Relaxed structures: LaY2Pd9

In LaY2Pd9, one Pd atom in 18 (site 2 of 4) was replaced by Ni or Cu. All runs used one cell of 24 atoms, in which the atoms and the lattice relaxed.

LaY2Pd9 (P4/mmm), relaxed in r2SCAN:
{"group": "P4/mmm", "cell": {"a": 4.134, "c": 12.371}, "sites": [["La", "1a", 0, 0, 0], ["Pd", "1c", 0.5, 0.5, 0], ["Pd", "2e", 0, 0.5, 0.5], ["Pd", "2h", 0.5, 0.5, 0.3355], ["Pd", "4i", 0, 0.5, 0.1726], ["Y", "2g", 0, 0, 0.3372]]}

LaY2Pd9 (P4/mmm), relaxed in PBEsol:
{"group": "P4/mmm", "cell": {"a": 4.092, "c": 12.248}, "sites": [["La", "1a", 0, 0, 0], ["Pd", "1c", 0.5, 0.5, 0], ["Pd", "2e", 0, 0.5, 0.5], ["Pd", "2h", 0.5, 0.5, 0.3354], ["Pd", "4i", 0, 0.5, 0.1718], ["Y", "2g", 0, 0, 0.3367]]}

LaY2Pd9 (P4/mmm), relaxed in r2SCAN+rVV10:
{"group": "P4/mmm", "cell": {"a": 4.113, "c": 12.31}, "sites": [["La", "1a", 0, 0, 0], ["Pd", "1c", 0.5, 0.5, 0], ["Pd", "2e", 0, 0.5, 0.5], ["Pd", "2h", 0.5, 0.5, 0.3354], ["Pd", "4i", 0, 0.5, 0.1723], ["Y", "2g", 0, 0, 0.3371]]}

Ni substituting for Pd (site 2 of 4) in LaY2Pd9 (P4/mmm), 1 in 18, spin-polarized, relaxed in r2SCAN:
{"group": "Fmmm", "cell": {"a": 8.202, "b": 8.3, "c": 24.656}, "sites": [["La", "8c", 0, 0.25, 0.25], ["Ni", "4b", 0, 0, 0.5], ["Pd", "4a", 0, 0, 0], ["Pd", "8d", 0.25, 0, 0.25], ["Pd", "8e", 0.25, 0.25, 0], ["Pd", "8i", 0, 0, 0.1629], ["Pd", "8i", 0, 0, 0.3368], ["Pd", "16j", 0.25, 0.25, 0.1631], ["Pd", "16n", 0.243, 0, 0.4197], ["Y", "16m", 0, 0.248, 0.0813]]}

Ni substituting for Pd (site 2 of 4) in LaY2Pd9 (P4/mmm), 1 in 18, spin-polarized, relaxed in PBEsol:
{"group": "Fmmm", "cell": {"a": 8.144, "b": 8.186, "c": 24.402}, "sites": [["La", "8c", 0, 0.25, 0.25], ["Ni", "4b", 0, 0, 0.5], ["Pd", "4a", 0, 0, 0], ["Pd", "8d", 0.25, 0, 0.25], ["Pd", "8e", 0.25, 0.25, 0], ["Pd", "8i", 0, 0, 0.163], ["Pd", "8i", 0, 0, 0.3361], ["Pd", "16j", 0.25, 0.25, 0.1636], ["Pd", "16n", 0.2458, 0, 0.4194], ["Y", "16m", 0, 0.2488, 0.419]]}

Ni substituting for Pd (site 2 of 4) in LaY2Pd9 (P4/mmm), 1 in 18, spin-polarized, relaxed in r2SCAN+rVV10:
{"group": "Fmmm", "cell": {"a": 8.161, "b": 8.258, "c": 24.527}, "sites": [["La", "8c", 0, 0.25, 0.25], ["Ni", "4b", 0, 0, 0.5], ["Pd", "4a", 0, 0, 0], ["Pd", "8d", 0.25, 0, 0.25], ["Pd", "8e", 0.25, 0.25, 0], ["Pd", "8i", 0, 0, 0.163], ["Pd", "8i", 0, 0, 0.3367], ["Pd", "16j", 0.25, 0.25, 0.1632], ["Pd", "16n", 0.2432, 0, 0.4197], ["Y", "16m", 0, 0.2481, 0.0813]]}

Cu substituting for Pd (site 2 of 4) in LaY2Pd9 (P4/mmm), 1 in 18, relaxed in r2SCAN:
{"group": "Fmmm", "cell": {"a": 8.181, "b": 8.297, "c": 24.768}, "sites": [["Cu", "4b", 0, 0, 0.5], ["La", "8c", 0, 0.25, 0.25], ["Pd", "4a", 0, 0, 0], ["Pd", "8d", 0.25, 0, 0.25], ["Pd", "8e", 0.25, 0.25, 0], ["Pd", "8i", 0, 0, 0.1632], ["Pd", "8i", 0, 0, 0.3366], ["Pd", "16j", 0.25, 0.25, 0.1633], ["Pd", "16n", 0.2426, 0, 0.4196], ["Y", "16m", 0, 0.2458, 0.0822]]}

Cu substituting for Pd (site 2 of 4) in LaY2Pd9 (P4/mmm), 1 in 18, relaxed in PBEsol:
{"group": "Fmmm", "cell": {"a": 8.105, "b": 8.212, "c": 24.514}, "sites": [["Cu", "4b", 0, 0, 0.5], ["La", "8c", 0, 0.25, 0.25], ["Pd", "4a", 0, 0, 0], ["Pd", "8d", 0.25, 0, 0.25], ["Pd", "8e", 0.25, 0.25, 0], ["Pd", "8i", 0, 0, 0.1636], ["Pd", "8i", 0, 0, 0.3362], ["Pd", "16j", 0.25, 0.25, 0.1637], ["Pd", "16n", 0.2434, 0, 0.4194], ["Y", "16m", 0, 0.2462, 0.0823]]}

Cu substituting for Pd (site 2 of 4) in LaY2Pd9 (P4/mmm), 1 in 18, relaxed in r2SCAN+rVV10:
{"group": "Fmmm", "cell": {"a": 8.14, "b": 8.254, "c": 24.641}, "sites": [["Cu", "4b", 0, 0, 0.5], ["La", "8c", 0, 0.25, 0.25], ["Pd", "4a", 0, 0, 0], ["Pd", "8d", 0.25, 0, 0.25], ["Pd", "8e", 0.25, 0.25, 0], ["Pd", "8i", 0, 0, 0.1633], ["Pd", "8i", 0, 0, 0.3365], ["Pd", "16j", 0.25, 0.25, 0.1634], ["Pd", "16n", 0.2428, 0, 0.4195], ["Y", "16m", 0, 0.246, 0.0822]]}
